Relaxed structures: Hf3P

One point defect at a time was put into Hf3P: P vacancy; Hf vacancy (10-fold site); H interstitial. The perfect cell has 24 atoms. Its lattice was held, and the atoms relaxed.

Hf3P (Cmcm), relaxed in PBEsol:
{"group": "Cmcm", "cell": {"a": 3.5, "b": 10.238, "c": 8.315}, "sites": [["Hf", "4c", 0, 0.0621, 0.25], ["Hf", "8f", 0, 0.3624, 0.0435], ["P", "4c", 0, 0.2322, 0.75]]}

A neutral P vacancy in Hf3P (Cmcm), 24-atom cell, relaxed in r2SCAN:
{"group": "Amm2", "cell": {"a": 8.427, "b": 10.509, "c": 10.366}, "sites": [["Hf", "2a", 0, 0, 0.4112], ["Hf", "2b", 0.5, 0, 0.27], ["Hf", "4c", 0.2054, 0, 0.696], ["Hf", "4c", 0.2956, 0, 0.9657], ["Hf", "4d", 0, 0.1703, 0.8919], ["Hf", "4e", 0.5, 0.1708, 0.7676], ["Hf", "8f", 0.1961, 0.1502, 0.196], ["Hf", "8f", 0.2937, 0.1684, 0.4731], ["P", "2b", 0.5, 0, 0.5638], ["P", "4d", 0, 0.1732, 0.6031], ["P", "4e", 0.5, 0.1651, 0.0645]]}

A neutral P vacancy in Hf3P (Cmcm), 24-atom cell, relaxed in PBEsol:
{"group": "Amm2", "cell": {"a": 8.315, "b": 10.501, "c": 10.238}, "sites": [["Hf", "2a", 0, 0, 0.4109], ["Hf", "2b", 0.5, 0, 0.2725], ["Hf", "4c", 0.2049, 0, 0.6956], ["Hf", "4c", 0.2933, 0, 0.9655], ["Hf", "4d", 0, 0.1726, 0.8891], ["Hf", "4e", 0.5, 0.1707, 0.77], ["Hf", "8f", 0.1958, 0.1496, 0.1952], ["Hf", "8f", 0.2944, 0.1683, 0.4732], ["P", "2b", 0.5, 0, 0.5654], ["P", "4d", 0, 0.1734, 0.6024], ["P", "4e", 0.5, 0.1643, 0.0654]]}

A neutral Hf vacancy (10-fold site) in Hf3P (Cmcm), 24-atom cell, relaxed in r2SCAN:
23
Lattice="5.2546 5.1832 0 -5.2546 5.1832 0 0 0 8.427" pbc="T T T"
Hf 0.016 3.799 0.384
Hf 3.488 3.799 0.384
Hf -0.029 0.676 2.111
P -1.762 2.753 2.079
P 1.752 2.758 2.093
Hf 1.752 5.807 2.123
Hf -1.722 5.859 2.111
P 0.01 7.936 2.079
Hf -3.503 3.735 3.83
Hf -0.006 3.724 3.834
Hf 3.509 3.724 3.834
Hf -3.503 6.577 4.6
Hf -0.005 6.597 4.578
Hf 3.508 6.597 4.578
P 0.001 2.398 6.339
Hf -1.724 4.527 6.325
Hf 1.752 4.515 6.324
P -1.753 7.582 6.339
P 1.752 7.596 6.282
Hf -0.027 9.71 6.325
Hf -3.503 6.558 8.064
Hf 0.033 6.708 8.07
Hf 3.47 6.708 8.07

A neutral Hf vacancy (10-fold site) in Hf3P (Cmcm), 24-atom cell, relaxed in PBEsol:
23
Lattice="5.2507 5.119 0 -5.2507 5.119 0 0 0 8.3146" pbc="T T T"
Hf 0.013 3.746 0.377
Hf 3.488 3.746 0.377
Hf -0.031 0.65 2.084
P -1.764 2.723 2.056
P 1.75 2.704 2.06
Hf 1.75 5.723 2.082
Hf -1.719 5.769 2.084
P 0.013 7.842 2.056
Hf -3.5 3.697 3.785
Hf 0.003 3.678 3.781
Hf 3.497 3.678 3.781
Hf -3.5 6.497 4.538
Hf 0.003 6.516 4.519
Hf 3.498 6.516 4.519
Hf -1.719 4.489 6.239
Hf 1.75 4.471 6.247
P 1.75 7.519 6.197
Hf -0.031 9.608 6.239
P 0 2.373 6.256
P -1.751 7.492 6.256
Hf -3.5 6.46 7.956
Hf 0.041 6.625 7.963
Hf 3.46 6.625 7.963

A neutral H interstitial in Hf3P (Cmcm), 24-atom cell, relaxed in r2SCAN:
{"group": "C2/m", "cell": {"a": 10.366, "b": 10.509, "c": 8.427, "beta": 90.0}, "sites": [["H", "2d", 0, 0.5, 0.5], ["Hf", "4i", 0.0642, 0.5, 0.2457], ["Hf", "4i", 0.1379, 0, 0.9558], ["Hf", "4i", 0.138, 0, 0.5438], ["Hf", "8j", 0.0643, 0.1662, 0.2498], ["Hf", "8j", 0.1373, 0.3324, 0.9564], ["Hf", "8j", 0.1377, 0.3326, 0.5443], ["P", "4i", 0.2298, 0.5, 0.7503], ["P", "8j", 0.2315, 0.1666, 0.7497]]}

A neutral H interstitial in Hf3P (Cmcm), 24-atom cell, relaxed in PBEsol:
{"group": "C2/m", "cell": {"a": 10.238, "b": 10.501, "c": 8.315, "beta": 90.0}, "sites": [["H", "2d", 0, 0.5, 0.5], ["Hf", "4i", 0.062, 0.5, 0.2457], ["Hf", "4i", 0.1381, 0, 0.5437], ["Hf", "4i", 0.1381, 0, 0.9559], ["Hf", "8j", 0.0624, 0.1662, 0.2499], ["Hf", "8j", 0.1374, 0.3322, 0.9566], ["Hf", "8j", 0.1378, 0.3327, 0.5445], ["P", "4i", 0.2308, 0.5, 0.7508], ["P", "8j", 0.2325, 0.1665, 0.7495]]}
